Relaxed structures: PdAl

The amount of V in PdAl was varied, by putting it in place of one Pd atom in cells of 64, 32 and 16 atoms. In each cell the atoms and the lattice relaxed.

PdAl (P213), relaxed in HSE12s:
{"group": "P2_13", "cell": {"a": 4.857}, "sites": [["Al", "4a", 0.1563, 0.6563, 0.8437], ["Pd", "4a", 0.147, 0.853, 0.353]]}

V substituting for Pd in PdAl (P213), 3.12% V, spin-polarized, relaxed in r2SCAN:
{"group": "R3", "cell": {"a": 13.771, "c": 16.894}, "sites": [["Al", "3a", 0, 0, 0.2949], ["Al", "3a", 0, 0, 0.7976], ["Al", "9b", 0.0509, 0.6988, 0.4011], ["Al", "9b", 0.0514, 0.6976, 0.901], ["Al", "9b", 0.0523, 0.1979, 0.9006], ["Al", "9b", 0.0534, 0.2032, 0.3985], ["Al", "9b", 0.1353, 0.021, 0.0673], ["Al", "9b", 0.1384, 0.0206, 0.5715], ["Al", "9b", 0.1465, 0.4488, 0.4015], ["Al", "9b", 0.1467, 0.4478, 0.9004], ["Al", "9b", 0.1658, 0.8315, 0.6305], ["Al", "9b", 0.1667, 0.3352, 0.1304], ["Pd", "3a", 0, 0, 0.949], ["Pd", "9b", 0.0004, 0.5008, 0.9485], ["Pd", "9b", 0.0139, 0.3818, 0.1838], ["Pd", "9b", 0.0154, 0.8818, 0.6848], ["Pd", "9b", 0.016, 0.8823, 0.183], ["Pd", "9b", 0.0172, 0.3827, 0.6829], ["Pd", "9b", 0.0354, 0.8228, 0.5159], ["Pd", "9b", 0.0356, 0.8183, 0.0171], ["Pd", "9b", 0.166, 0.8324, 0.7821], ["Pd", "9b", 0.1811, 0.7163, 0.5172], ["Pd", "9b", 0.1848, 0.7167, 0.0185], ["V", "3a", 0, 0, 0.4492]]}

V substituting for Pd in PdAl (P213), 3.12% V, spin-polarized, relaxed in PBEsol:
{"group": "R3", "cell": {"a": 13.729, "c": 16.841}, "sites": [["Al", "3a", 0, 0, 0.2952], ["Al", "3a", 0, 0, 0.7976], ["Al", "9b", 0.051, 0.6987, 0.4011], ["Al", "9b", 0.0515, 0.6975, 0.901], ["Al", "9b", 0.0523, 0.1978, 0.9006], ["Al", "9b", 0.053, 0.2024, 0.3985], ["Al", "9b", 0.1354, 0.0212, 0.0673], ["Al", "9b", 0.1377, 0.0208, 0.5712], ["Al", "9b", 0.1464, 0.4486, 0.4015], ["Al", "9b", 0.1465, 0.4477, 0.9004], ["Al", "9b", 0.1657, 0.8315, 0.6304], ["Al", "9b", 0.1664, 0.335, 0.1304], ["Pd", "3a", 0, 0, 0.9489], ["Pd", "9b", 0.0002, 0.5006, 0.9484], ["Pd", "9b", 0.0138, 0.3819, 0.1839], ["Pd", "9b", 0.0153, 0.8818, 0.6849], ["Pd", "9b", 0.0159, 0.8822, 0.1831], ["Pd", "9b", 0.0171, 0.3826, 0.6829], ["Pd", "9b", 0.0354, 0.8231, 0.5156], ["Pd", "9b", 0.0358, 0.8185, 0.0172], ["Pd", "9b", 0.166, 0.8325, 0.782], ["Pd", "9b", 0.1808, 0.7162, 0.5173], ["Pd", "9b", 0.1845, 0.7165, 0.0186], ["V", "3a", 0, 0, 0.4492]]}

V substituting for Pd in PdAl (P213), 3.12% V, spin-polarized, relaxed in HSE06:
{"group": "R3", "cell": {"a": 13.775, "c": 16.885}, "sites": [["Al", "3a", 0, 0, 0.2943], ["Al", "3a", 0, 0, 0.7971], ["Al", "9b", 0.051, 0.6986, 0.4012], ["Al", "9b", 0.0517, 0.6974, 0.9011], ["Al", "9b", 0.0524, 0.1974, 0.9008], ["Al", "9b", 0.054, 0.2037, 0.3983], ["Al", "9b", 0.1355, 0.0215, 0.0675], ["Al", "9b", 0.1395, 0.0213, 0.5721], ["Al", "9b", 0.1461, 0.4488, 0.4019], ["Al", "9b", 0.1462, 0.4478, 0.9006], ["Al", "9b", 0.1659, 0.8313, 0.63], ["Al", "9b", 0.1665, 0.3349, 0.1299], ["Pd", "3a", 0, 0, 0.9484], ["Pd", "9b", 0.0005, 0.5011, 0.9479], ["Pd", "9b", 0.0131, 0.3812, 0.1839], ["Pd", "9b", 0.0146, 0.8812, 0.6849], ["Pd", "9b", 0.0151, 0.8817, 0.1832], ["Pd", "9b", 0.0166, 0.3821, 0.6829], ["Pd", "9b", 0.036, 0.8191, 0.0172], ["Pd", "9b", 0.0361, 0.8242, 0.5161], ["Pd", "9b", 0.166, 0.8324, 0.7815], ["Pd", "9b", 0.1802, 0.7158, 0.5173], ["Pd", "9b", 0.1845, 0.7166, 0.0188], ["V", "3a", 0, 0, 0.449]]}

V substituting for Pd in PdAl (P213), 3.12% V, spin-polarized, relaxed in HSE12s:
{"group": "R3", "cell": {"a": 13.751, "c": 16.886}, "sites": [["Al", "3a", 0, 0, 0.2937], ["Al", "3a", 0, 0, 0.7972], ["Al", "9b", 0.0507, 0.6986, 0.4014], ["Al", "9b", 0.0518, 0.6975, 0.9011], ["Al", "9b", 0.0525, 0.1974, 0.9008], ["Al", "9b", 0.0546, 0.2049, 0.398], ["Al", "9b", 0.1354, 0.0214, 0.0675], ["Al", "9b", 0.1401, 0.0212, 0.573], ["Al", "9b", 0.146, 0.4489, 0.4021], ["Al", "9b", 0.1462, 0.4478, 0.9005], ["Al", "9b", 0.1658, 0.8311, 0.63], ["Al", "9b", 0.1666, 0.3351, 0.1298], ["Pd", "3a", 0, 0, 0.9485], ["Pd", "9b", 0.0005, 0.5013, 0.9477], ["Pd", "9b", 0.0132, 0.3812, 0.1839], ["Pd", "9b", 0.0147, 0.8812, 0.685], ["Pd", "9b", 0.0151, 0.8817, 0.1831], ["Pd", "9b", 0.017, 0.3822, 0.6827], ["Pd", "9b", 0.036, 0.8189, 0.017], ["Pd", "9b", 0.0363, 0.8248, 0.5161], ["Pd", "9b", 0.1661, 0.8324, 0.7815], ["Pd", "9b", 0.1802, 0.716, 0.5172], ["Pd", "9b", 0.1851, 0.7168, 0.0187], ["V", "3a", 0, 0, 0.4491]]}

V substituting for Pd in PdAl (P213), 6.25% V, spin-polarized, relaxed in r2SCAN:
{"group": "R3", "cell": {"a": 13.762, "c": 8.487}, "sites": [["Al", "3a", 0, 0, 0.5907], ["Al", "9b", 0.0027, 0.5009, 0.5943], ["Al", "9b", 0.0188, 0.3839, 0.1356], ["Al", "9b", 0.0214, 0.8831, 0.1436], ["Al", "9b", 0.0319, 0.8134, 0.4687], ["Al", "9b", 0.1846, 0.7212, 0.4619], ["Pd", "9b", 0.0486, 0.6994, 0.6989], ["Pd", "9b", 0.0509, 0.1998, 0.7047], ["Pd", "9b", 0.1346, 0.0161, 0.3687], ["Pd", "9b", 0.1571, 0.4531, 0.698], ["Pd", "9b", 0.1651, 0.3334, 0.2294], ["V", "3a", 0, 0, 0.8979]]}

V substituting for Pd in PdAl (P213), 6.25% V, spin-polarized, relaxed in PBEsol:
{"group": "R3", "cell": {"a": 13.717, "c": 8.456}, "sites": [["Al", "3a", 0, 0, 0.0917], ["Al", "9b", 0.0023, 0.5008, 0.0943], ["Al", "9b", 0.0193, 0.3841, 0.6358], ["Al", "9b", 0.0215, 0.8847, 0.6422], ["Al", "9b", 0.0319, 0.8132, 0.9685], ["Al", "9b", 0.1848, 0.7206, 0.9621], ["Pd", "9b", 0.0003, 0.4989, 0.3962], ["Pd", "9b", 0.049, 0.6997, 0.1993], ["Pd", "9b", 0.0506, 0.2, 0.2052], ["Pd", "9b", 0.1346, 0.0161, 0.8692], ["Pd", "9b", 0.1569, 0.453, 0.1976], ["V", "3a", 0, 0, 0.3975]]}

V substituting for Pd in PdAl (P213), 6.25% V, spin-polarized, relaxed in HSE06:
{"group": "R3", "cell": {"a": 13.763, "c": 8.491}, "sites": [["Al", "3a", 0, 0, 0.0892], ["Al", "9b", 0.0028, 0.5009, 0.0931], ["Al", "9b", 0.0191, 0.3841, 0.636], ["Al", "9b", 0.022, 0.8824, 0.6454], ["Al", "9b", 0.0312, 0.813, 0.9695], ["Al", "9b", 0.1847, 0.7219, 0.9612], ["Pd", "9b", 0.048, 0.6993, 0.1986], ["Pd", "9b", 0.0509, 0.2, 0.2054], ["Pd", "9b", 0.1343, 0.0151, 0.8689], ["Pd", "9b", 0.1587, 0.4537, 0.1982], ["Pd", "9b", 0.1648, 0.3336, 0.728], ["V", "3a", 0, 0, 0.3979]]}

V substituting for Pd in PdAl (P213), 6.25% V, spin-polarized, relaxed in HSE12s:
{"group": "R3", "cell": {"a": 13.747, "c": 8.488}, "sites": [["Al", "3a", 0, 0, 0.0881], ["Al", "9b", 0.0031, 0.5009, 0.0927], ["Al", "9b", 0.0188, 0.3837, 0.6361], ["Al", "9b", 0.0218, 0.8818, 0.6468], ["Al", "9b", 0.031, 0.8131, 0.9698], ["Al", "9b", 0.1842, 0.7224, 0.9608], ["Pd", "9b", 0.0478, 0.699, 0.1983], ["Pd", "9b", 0.051, 0.1998, 0.205], ["Pd", "9b", 0.1346, 0.0151, 0.8689], ["Pd", "9b", 0.159, 0.454, 0.1982], ["Pd", "9b", 0.1646, 0.3335, 0.7279], ["V", "3a", 0, 0, 0.3982]]}

V substituting for Pd in PdAl (P213), 12.5% V, spin-polarized, relaxed in r2SCAN:
{"group": "R3", "cell": {"a": 6.896, "c": 17.038}, "sites": [["Al", "3a", 0, 0, 0.2945], ["Al", "3a", 0, 0, 0.7974], ["Al", "9b", 0.0319, 0.7729, 0.0657], ["Al", "9b", 0.0429, 0.7676, 0.5704], ["Pd", "3a", 0, 0, 0.9475], ["Pd", "9b", 0.091, 0.4062, 0.8489], ["Pd", "9b", 0.1022, 0.395, 0.3525], ["V", "3a", 0, 0, 0.4482]]}

V substituting for Pd in PdAl (P213), 12.5% V, spin-polarized, relaxed in PBEsol:
{"group": "R3", "cell": {"a": 6.87, "c": 16.975}, "sites": [["Al", "3a", 0, 0, 0.2951], ["Al", "3a", 0, 0, 0.7976], ["Al", "9b", 0.0331, 0.7726, 0.0654], ["Al", "9b", 0.0435, 0.7703, 0.5701], ["Pd", "3a", 0, 0, 0.9474], ["Pd", "9b", 0.0917, 0.4071, 0.8489], ["Pd", "9b", 0.1024, 0.3951, 0.3529], ["V", "3a", 0, 0, 0.4482]]}

V substituting for Pd in PdAl (P213), 12.5% V, spin-polarized, relaxed in HSE06:
{"group": "R3", "cell": {"a": 6.901, "c": 17.036}, "sites": [["Al", "3a", 0, 0, 0.2939], ["Al", "3a", 0, 0, 0.7968], ["Al", "9b", 0.0318, 0.7732, 0.0658], ["Al", "9b", 0.0441, 0.7668, 0.5707], ["Pd", "3a", 0, 0, 0.9469], ["Pd", "9b", 0.0896, 0.4076, 0.8491], ["Pd", "9b", 0.1018, 0.3953, 0.3524], ["V", "3a", 0, 0, 0.4479]]}

V substituting for Pd in PdAl (P213), 12.5% V, spin-polarized, relaxed in HSE12s:
{"group": "R3", "cell": {"a": 6.894, "c": 17.042}, "sites": [["Al", "3a", 0, 0, 0.2934], ["Al", "3a", 0, 0, 0.7966], ["Al", "9b", 0.0302, 0.7737, 0.0658], ["Al", "9b", 0.0441, 0.7661, 0.5713], ["Pd", "3a", 0, 0, 0.9466], ["Pd", "9b", 0.0888, 0.4079, 0.8491], ["Pd", "9b", 0.1024, 0.3943, 0.3524], ["V", "3a", 0, 0, 0.4478]]}
